Computed properties of HfTaTi2Se8 (C2/m)

The starting structure is that of HfSe2 (P-3m1), with 1/2 of the Hf replaced by Ti and 1/4 of the Hf replaced by Ta in one ordered arrangement.

How was it computed?
VASP relaxed the cell in r2SCAN+D3(BJ), with PBE PAW potentials (Ti_sv, Se, Hf_pv, Ta_pv), a 450 eV cutoff, Gaussian smearing of 0.1 eV. That geometry also served for the hybrid HSE06+D3(BJ) (VASP). A copy was also relaxed with rev-vdW-DF2 (VASP).

Computing times, on virtual CPUs of a shared AMD EPYC server
Method | k-points | One run
r2SCAN+D3(BJ) (VASP) | 5×5×5 | not given
r2SCAN+D3(BJ) (GPAW) | 5×5×5 | 7.4 min on 8 CPUs
rev-vdW-DF2 (VASP) | 5×5×5 | not given
HSE06+D3(BJ) (VASP) | 6×6×6 | not given
PBEsol+DMFT (w2dynamics) | 6×6×6 | not given
One run is the wall time to compute the 12-atom cell from scratch, at fixed geometry with those k-points, plus any analysis of its bands, orbitals and charges, which differs between methods. HSE06+D3(BJ) (VASP) takes its exact exchange from every second k-point along each axis. DMFT's k-points and times are for primitive cells, which can have fewer atoms, and one run covers its bands and all the iterations of its loop.

HSE06+D3(BJ) tends to make a metal's bands too wide and its moments too large, so a GGA is often nearer to measurement. The density of states is a broadened average over interpolated bands, and can be 20% or more from the value at the Fermi level itself. The k-mesh alone can make changes of about 3% in the density of states, so its trend here is hardly resolved.

Where are the atoms?
The crystal is monoclinic (C2/m). Its primitive cell in POSCAR format:
HfTaTi2Se8
1.0
6.1325 -3.5863 0.0065
6.1325 3.5863 0.0065
-6.1259 0 6.1889
Ti Se Hf Ta
2 8 1 1
Direct
0.5 0 0
0 0.5 0
0.7074 0.7074 0.1652
0.7977 0.2877 0.3284
0.2023 0.7123 0.6716
0.2926 0.2926 0.8348
0.2033 0.2033 0.158
0.2877 0.7977 0.3284
0.7123 0.2023 0.6716
0.7967 0.7967 0.842
0.5 0.5 0.5
0 0 0.5

What does the calculation predict?
Method | Formation energy (eV/atom) | Volume per atom (Å³) | Density of states within 0.4 eV of E_F (states/eV per atom)
r2SCAN+D3(BJ) | −1.263 | 22.71 | 0.40
HSE06+D3(BJ) | n/a | n/a | 0.26
rev-vdW-DF2 | −1.105 | 22.39 | 0.44

It has no band gap in r2SCAN+D3(BJ), and the states at the Fermi level are mainly Ti d and Ta d. It has none in HSE06+D3(BJ) either. Dynamical mean-field theory (PBEsol+DMFT in w2dynamics; U = 3.7 eV and J = 0.57 eV on Ti d; a static U of 3 eV on Se p) describes the paramagnet at 600 K. Such results depend on U and J, and some true Mott insulators stay metals. The paramagnet is a Fermi liquid. It has a mass enhancement of 1.1 and no large unscreened d moment.